Relaxed structures: PdCu3

Hydrostatic pressure was applied to PdCu3. The atoms and the lattice relaxed at each pressure.

PdCu3 (Pm-3m), relaxed in r2SCAN-L (VASP):
{"group": "Pm-3m", "cell": {"a": 3.702}, "sites": [["Cu", "3c", 0, 0.5, 0.5], ["Pd", "1a", 0, 0, 0]]}

PdCu3 (Pm-3m), relaxed in rSCAN (GPAW):
{"group": "Pm-3m", "cell": {"a": 3.68}, "sites": [["Cu", "3c", 0, 0.5, 0.5], ["Pd", "1a", 0, 0, 0]]}

PdCu3 (Pm-3m), at 1.5 GPa, relaxed in r2SCAN (our DFT code):
{"group": "Pm-3m", "cell": {"a": 3.661}, "sites": [["Cu", "3c", 0, 0.5, 0.5], ["Pd", "1a", 0, 0, 0]]}

PdCu3 (Pm-3m), at 1.5 GPa, relaxed in PBEsol (GPAW):
{"group": "Pm-3m", "cell": {"a": 3.654}, "sites": [["Cu", "3c", 0, 0.5, 0.5], ["Pd", "1a", 0, 0, 0]]}

PdCu3 (Pm-3m), at 1.5 GPa, relaxed in LDA (VASP):
{"group": "Pm-3m", "cell": {"a": 3.609}, "sites": [["Cu", "3c", 0, 0.5, 0.5], ["Pd", "1a", 0, 0, 0]]}

PdCu3 (Pm-3m), at 1.5 GPa, relaxed in r2SCAN-L (VASP):
{"group": "Pm-3m", "cell": {"a": 3.69}, "sites": [["Cu", "3c", 0, 0.5, 0.5], ["Pd", "1a", 0, 0, 0]]}

PdCu3 (Pm-3m), at 1.5 GPa, relaxed in rSCAN (GPAW):
{"group": "Pm-3m", "cell": {"a": 3.669}, "sites": [["Cu", "3c", 0, 0.5, 0.5], ["Pd", "1a", 0, 0, 0]]}

PdCu3 (Pm-3m), at 1.5 GPa, relaxed in HSE06 (our DFT code):
{"group": "Pm-3m", "cell": {"a": 3.7}, "sites": [["Cu", "3c", 0, 0.5, 0.5], ["Pd", "1a", 0, 0, 0]]}

PdCu3 (Pm-3m), at 3 GPa, relaxed in r2SCAN (our DFT code):
{"group": "Pm-3m", "cell": {"a": 3.651}, "sites": [["Cu", "3c", 0, 0.5, 0.5], ["Pd", "1a", 0, 0, 0]]}

PdCu3 (Pm-3m), at 3 GPa, relaxed in PBEsol (GPAW):
{"group": "Pm-3m", "cell": {"a": 3.644}, "sites": [["Cu", "3c", 0, 0.5, 0.5], ["Pd", "1a", 0, 0, 0]]}

PdCu3 (Pm-3m), at 3 GPa, relaxed in LDA (VASP):
{"group": "Pm-3m", "cell": {"a": 3.6}, "sites": [["Cu", "3c", 0, 0.5, 0.5], ["Pd", "1a", 0, 0, 0]]}

PdCu3 (Pm-3m), at 3 GPa, relaxed in r2SCAN-L (VASP):
{"group": "Pm-3m", "cell": {"a": 3.679}, "sites": [["Cu", "3c", 0, 0.5, 0.5], ["Pd", "1a", 0, 0, 0]]}

PdCu3 (Pm-3m), at 3 GPa, relaxed in rSCAN (GPAW):
{"group": "Pm-3m", "cell": {"a": 3.659}, "sites": [["Cu", "3c", 0, 0.5, 0.5], ["Pd", "1a", 0, 0, 0]]}

PdCu3 (Pm-3m), at 3 GPa, relaxed in HSE06 (our DFT code):
{"group": "Pm-3m", "cell": {"a": 3.688}, "sites": [["Cu", "3c", 0, 0.5, 0.5], ["Pd", "1a", 0, 0, 0]]}

PdCu3 (Pm-3m), at 4.5 GPa, relaxed in r2SCAN (our DFT code):
{"group": "Pm-3m", "cell": {"a": 3.641}, "sites": [["Cu", "3c", 0, 0.5, 0.5], ["Pd", "1a", 0, 0, 0]]}

PdCu3 (Pm-3m), at 4.5 GPa, relaxed in PBEsol (GPAW):
{"group": "Pm-3m", "cell": {"a": 3.635}, "sites": [["Cu", "3c", 0, 0.5, 0.5], ["Pd", "1a", 0, 0, 0]]}

PdCu3 (Pm-3m), at 4.5 GPa, relaxed in LDA (VASP):
{"group": "Pm-3m", "cell": {"a": 3.592}, "sites": [["Cu", "3c", 0, 0.5, 0.5], ["Pd", "1a", 0, 0, 0]]}

PdCu3 (Pm-3m), at 4.5 GPa, relaxed in r2SCAN-L (VASP):
{"group": "Pm-3m", "cell": {"a": 3.669}, "sites": [["Cu", "3c", 0, 0.5, 0.5], ["Pd", "1a", 0, 0, 0]]}

PdCu3 (Pm-3m), at 4.5 GPa, relaxed in rSCAN (GPAW):
{"group": "Pm-3m", "cell": {"a": 3.649}, "sites": [["Cu", "3c", 0, 0.5, 0.5], ["Pd", "1a", 0, 0, 0]]}

PdCu3 (Pm-3m), at 4.5 GPa, relaxed in HSE06 (our DFT code):
{"group": "Pm-3m", "cell": {"a": 3.677}, "sites": [["Cu", "3c", 0, 0.5, 0.5], ["Pd", "1a", 0, 0, 0]]}
